Computed properties of Ga3AgSn (R3m)

This crystal was built from In3CuSn (Cm; itself made from In by substitution) by replacing Cu by Ag, then replacing In by Ga.

Structure relaxed by PBEsol in the program VASP. Relaxed separately: the machine-learned potential PET-OMat-S.

Computing times, on virtual CPUs of a shared server
Method | k-points | One run
PBEsol (VASP) | 14×14×3 | 3.7 min on 1 CPU
SCAN (VASP) | 14×14×3 | 7.5 min on 2 CPUs
PET-OMat-S | n/a | under 1 s on 1 CPU
One run is the wall time to compute the 5-atom cell from scratch, at fixed geometry with those k-points, plus any analysis of its bands, orbitals and charges, which differs between methods.

The cell's proportions changed by 23% as it relaxed. A machine-learned potential finds that this structure, once disturbed, distorts and gains at least 16 meV per atom. The density of states is a broadened average over interpolated bands, and can be 20% or more from the value at the Fermi level itself.

The crystal is trigonal (R3m). Its primitive cell in fractional coordinates:
a, b, c = 3.331, 3.331, 10.266 Å; α, β, γ = 99.34°, 99.34°, 60°
Ag 0.2062 0.2062 0.6186
Ga 0.9985 0.9985 0.9956
Ga 0.3933 0.3933 0.18
Ga 0.602 0.602 0.806
Sn 0.8 0.8 0.3999

Property | PBEsol | PET-OMat-S
Formation energy (eV/atom) | 0.032 | 0.039
Volume per atom (Å³) | 19.38 | 20.69
Bulk modulus (GPa) | n/a | 49
Density of states at E_F (states/eV per atom) | 0.36 | n/a

It has no band gap in PBEsol. Local-orbital PBE in the program CP2K has no result, as it failed a test of convergence.

At 0 K, PET-OMat-S finds it unstable, with imaginary vibration in a supercell of 80 atoms (down to 50i cm⁻¹). In PBEsol it is unstable against its elements.